KNaBa2Br6 (R3)

This crystal was derived from KTlPb2Br6 (R3) by replacing Pb by Ba, then replacing Tl by Na.

Method
The geometry is from HSE06 (VASP, 520 eV cutoff) under symmetry constraints. Single-point runs followed with TASK (GPAW). Values from r2SCAN (VASP) and the machine-learned potential PET-OMAD-S follow a separate relaxation.

Computing times, on virtual CPUs of a shared Intel Xeon server
Method | k-points | One run
HSE06 (VASP) | 2×2×2 | not given
r2SCAN (VASP) | 4×4×4 | not given
TASK (GPAW) | 4×4×4 | 5.6 min on 2 CPUs
SCAN0 (VASP) | 2×2×2 | not given
HSE06+BSE (VASP) | 3×3×3 | not given
PET-OMAD-S | n/a | under 1 s on 1 CPU
One run is the wall time to compute the 10-atom cell from scratch, at fixed geometry with those k-points, plus any analysis of its bands, orbitals and charges, which differs between methods. Semilocal runs correct the energies, forces and stresses of HSE06 (VASP) for a coarse k-mesh, and a single run's time leaves them out. The time of a method with +BSE in its name includes its semilocal bands and screening, but not the run whose gap it borrows.

The formation energy's elemental references include the Br2 molecule. TASK is a meta-GGA for band gaps, whose exchange depends strongly on the kinetic energy density, with LDA correlation. The HSE06 k-mesh is coarse, which can put its gap about 0.05 eV off.

Structure
{"space_group": "R3 (No. 146, hexagonal axes)", "abc_angstrom": [8.075, 8.075, 21.399], "angles": [90, 90, 120], "sites": [["K", "3a", 0, 0, 0.9921], ["Br", "9b", 0.6471, 0.0154, 0.2185], ["Br", "9b", 0.0453, 0.3825, 0.056], ["Na", "3a", 0, 0, 0.4851], ["Ba", "3a", 0, 0, 0.2825], ["Ba", "3a", 0, 0, 0.7869]]}

K has 6 Br at 3.23 to 3.38 Å; Ba has 6 Br at 3.19 to 3.26 Å; Na has 6 Br at 3.04 to 3.09 Å.

Properties
Property | Method and value
Band gap (eV) | HSE06 gives 5.71, r2SCAN gives 5.17, TASK gives 7.46
Formation energy (eV/atom) | HSE06 gives −2.199, r2SCAN gives −2.336, PET-OMAD-S gives −2.058
Volume per atom (Å³) | HSE06 gives 40.28, r2SCAN gives 39.38, PET-OMAD-S gives 38.12
Bulk modulus (GPa) | PET-OMAD-S gives 14
Harmonic-mean electron mass (m_e) | r2SCAN gives 0.392

In HSE06 the gap is direct; the valence edge is mainly Br p; the conduction edge is mainly Br s. Excitons were added by the Bethe-Salpeter equation (HSE06+BSE, in VASP), on PBEsol bands moved rigidly to the gap of HSE06. The equation's k-mesh and limited bands can put its refractive index 5% off, or 10% near the absorption edge. HSE06's gap is often 1 to 3 eV too narrow in a wide-gap crystal, and about 1 eV in a thin film, which puts the excitons too low by as much, and an index up to 15% too high. In HSE06+BSE, the mean refractive index at 589 nm is 1.87.

Stability
At 0 K, PET-OMAD-S finds no imaginary vibration in a supercell of 80 atoms.